Relaxed structures: FeCo2Ga

In FeCo2Ga, one Ga atom in 8 was replaced by Zr, Hf or Ta. All runs used one cell of 32 atoms, in which the atoms and the lattice relaxed.

Zr substituting for Ga in FeCo2Ga (Fm-3m), 1 in 8, spin-polarized, relaxed in PBEsol:
{"group": "Fm-3m", "cell": {"a": 11.361}, "sites": [["Co", "32f", 0.1251, 0.1251, 0.1251], ["Co", "32f", 0.1277, 0.1277, 0.3723], ["Fe", "8c", 0.25, 0.25, 0.25], ["Fe", "24e", 0, 0, 0.246], ["Ga", "4a", 0, 0, 0], ["Ga", "24d", 0, 0.25, 0.25], ["Zr", "4b", 0, 0, 0.5]]}

Zr substituting for Ga in FeCo2Ga (Fm-3m), 1 in 8, spin-polarized, relaxed in r2SCAN:
{"group": "Fm-3m", "cell": {"a": 11.445}, "sites": [["Co", "32f", 0.125, 0.125, 0.125], ["Co", "32f", 0.1276, 0.1276, 0.3724], ["Fe", "8c", 0.25, 0.25, 0.25], ["Fe", "24e", 0, 0, 0.2456], ["Ga", "4a", 0, 0, 0], ["Ga", "24d", 0, 0.25, 0.25], ["Zr", "4b", 0, 0, 0.5]]}

Hf substituting for Ga in FeCo2Ga (Fm-3m), 1 in 8, spin-polarized, relaxed in PBEsol:
{"group": "Fm-3m", "cell": {"a": 11.354}, "sites": [["Co", "32f", 0.125, 0.125, 0.125], ["Co", "32f", 0.1276, 0.1276, 0.3724], ["Fe", "8c", 0.25, 0.25, 0.25], ["Fe", "24e", 0, 0, 0.2466], ["Ga", "4a", 0, 0, 0], ["Ga", "24d", 0, 0.25, 0.25], ["Hf", "4b", 0, 0, 0.5]]}

Hf substituting for Ga in FeCo2Ga (Fm-3m), 1 in 8, spin-polarized, relaxed in r2SCAN:
{"group": "Fm-3m", "cell": {"a": 11.436}, "sites": [["Co", "32f", 0.125, 0.125, 0.125], ["Co", "32f", 0.1273, 0.1273, 0.3727], ["Fe", "8c", 0.25, 0.25, 0.25], ["Fe", "24e", 0, 0, 0.2463], ["Ga", "4a", 0, 0, 0], ["Ga", "24d", 0, 0.25, 0.25], ["Hf", "4b", 0, 0, 0.5]]}

Ta substituting for Ga in FeCo2Ga (Fm-3m), 1 in 8, spin-polarized, relaxed in PBEsol:
{"group": "Fm-3m", "cell": {"a": 11.338}, "sites": [["Co", "32f", 0.1253, 0.1253, 0.1253], ["Co", "32f", 0.126, 0.126, 0.374], ["Fe", "8c", 0.25, 0.25, 0.25], ["Fe", "24e", 0, 0, 0.2471], ["Ga", "4a", 0, 0, 0], ["Ga", "24d", 0, 0.25, 0.25], ["Ta", "4b", 0, 0, 0.5]]}

Ta substituting for Ga in FeCo2Ga (Fm-3m), 1 in 8, spin-polarized, relaxed in r2SCAN:
{"group": "Fm-3m", "cell": {"a": 11.417}, "sites": [["Co", "32f", 0.1253, 0.1253, 0.1253], ["Co", "32f", 0.1256, 0.1256, 0.3744], ["Fe", "8c", 0.25, 0.25, 0.25], ["Fe", "24e", 0, 0, 0.2464], ["Ga", "4a", 0, 0, 0], ["Ga", "24d", 0, 0.25, 0.25], ["Ta", "4b", 0, 0, 0.5]]}
